Relaxed structures: Hf3GaC2

In Hf3GaC2, every Ga atom was replaced by Ge, Cd, Sn or Pb. Each began in the structure of Hf3GaC2, and the atoms and the lattice relaxed within its symmetry.

Hf3GaC2 (P63/mmc), relaxed in PBEsol (VASP):
{"group": "P6_3/mmc", "cell": {"a": 3.266, "c": 19.101}, "sites": [["C", "4f", "1/3", "2/3", 0.5719], ["Ga", "2b", 0, 0, 0.25], ["Hf", "2a", 0, 0, 0], ["Hf", "4f", "1/3", "2/3", 0.1329]]}

Hf3GaC2 (P63/mmc), relaxed in BEEF-vdW (VASP):
{"group": "P6_3/mmc", "cell": {"a": 3.299, "c": 19.333}, "sites": [["C", "4f", "1/3", "2/3", 0.5717], ["Ga", "2b", 0, 0, 0.25], ["Hf", "2a", 0, 0, 0], ["Hf", "4f", "1/3", "2/3", 0.1324]]}

Hf3GeC2 (P63/mmc), relaxed in PBEsol (VASP):
{"group": "P6_3/mmc", "cell": {"a": 3.275, "c": 18.658}, "sites": [["C", "4f", "1/3", "2/3", 0.5731], ["Ge", "2b", 0, 0, 0.25], ["Hf", "2a", 0, 0, 0], ["Hf", "4f", "1/3", "2/3", 0.136]]}

Hf3GeC2 (P63/mmc), relaxed in BEEF-vdW (VASP):
{"group": "P6_3/mmc", "cell": {"a": 3.309, "c": 18.853}, "sites": [["C", "4f", "1/3", "2/3", 0.573], ["Ge", "2b", 0, 0, 0.25], ["Hf", "2a", 0, 0, 0], ["Hf", "4f", "1/3", "2/3", 0.1356]]}

Hf3CdC2 (P63/mmc), relaxed in PBEsol (VASP):
{"group": "P6_3/mmc", "cell": {"a": 3.268, "c": 20.151}, "sites": [["C", "4f", "1/3", "2/3", 0.5683], ["Cd", "2b", 0, 0, 0.25], ["Hf", "2a", 0, 0, 0], ["Hf", "4f", "1/3", "2/3", 0.1256]]}

Hf3CdC2 (P63/mmc), relaxed in BEEF-vdW (VASP):
{"group": "P6_3/mmc", "cell": {"a": 3.302, "c": 20.504}, "sites": [["C", "4f", "1/3", "2/3", 0.5678], ["Cd", "2b", 0, 0, 0.25], ["Hf", "2a", 0, 0, 0], ["Hf", "4f", "1/3", "2/3", 0.1243]]}

Hf3SnC2 (P63/mmc), relaxed in PBEsol (VASP):
{"group": "P6_3/mmc", "cell": {"a": 3.297, "c": 19.597}, "sites": [["C", "4f", "1/3", "2/3", 0.5694], ["Hf", "2a", 0, 0, 0], ["Hf", "4f", "1/3", "2/3", 0.128], ["Sn", "2b", 0, 0, 0.25]]}

Hf3SnC2 (P63/mmc), relaxed in BEEF-vdW (VASP):
{"group": "P6_3/mmc", "cell": {"a": 3.331, "c": 19.835}, "sites": [["C", "4f", "1/3", "2/3", 0.5692], ["Hf", "2a", 0, 0, 0], ["Hf", "4f", "1/3", "2/3", 0.1276], ["Sn", "2b", 0, 0, 0.25]]}

Hf3PbC2 (P63/mmc), relaxed in PBEsol (VASP):
{"group": "P6_3/mmc", "cell": {"a": 3.318, "c": 19.793}, "sites": [["C", "4f", "1/3", "2/3", 0.5687], ["Hf", "2a", 0, 0, 0], ["Hf", "4f", "1/3", "2/3", 0.1257], ["Pb", "2b", 0, 0, 0.25]]}

Hf3PbC2 (P63/mmc), relaxed in BEEF-vdW (VASP):
{"group": "P6_3/mmc", "cell": {"a": 3.354, "c": 20.097}, "sites": [["C", "4f", "1/3", "2/3", 0.5684], ["Hf", "2a", 0, 0, 0], ["Hf", "4f", "1/3", "2/3", 0.1247], ["Pb", "2b", 0, 0, 0.25]]}

Hf3SnC2 (P63/mmc), held on the lattice of Hf3GaC2, relaxed in r2SCAN (VASP):
{"group": "P6_3/mmc", "cell": {"a": 3.287, "c": 19.153}, "sites": [["C", "4f", "1/3", "2/3", 0.5702], ["Hf", "2a", 0, 0, 0], ["Hf", "4f", "1/3", "2/3", 0.1295], ["Sn", "2b", 0, 0, 0.25]]}

Hf3SnC2 (P63/mmc), held on the lattice of Hf3GaC2, relaxed in PBEsol (VASP):
{"group": "P6_3/mmc", "cell": {"a": 3.266, "c": 19.101}, "sites": [["C", "4f", "1/3", "2/3", 0.5699], ["Hf", "2a", 0, 0, 0], ["Hf", "4f", "1/3", "2/3", 0.1295], ["Sn", "2b", 0, 0, 0.25]]}

Hf3SnC2 (P63/mmc), held on the lattice of Hf3GaC2, relaxed in BEEF-vdW (VASP):
{"group": "P6_3/mmc", "cell": {"a": 3.299, "c": 19.333}, "sites": [["C", "4f", "1/3", "2/3", 0.5698], ["Hf", "2a", 0, 0, 0], ["Hf", "4f", "1/3", "2/3", 0.129], ["Sn", "2b", 0, 0, 0.25]]}
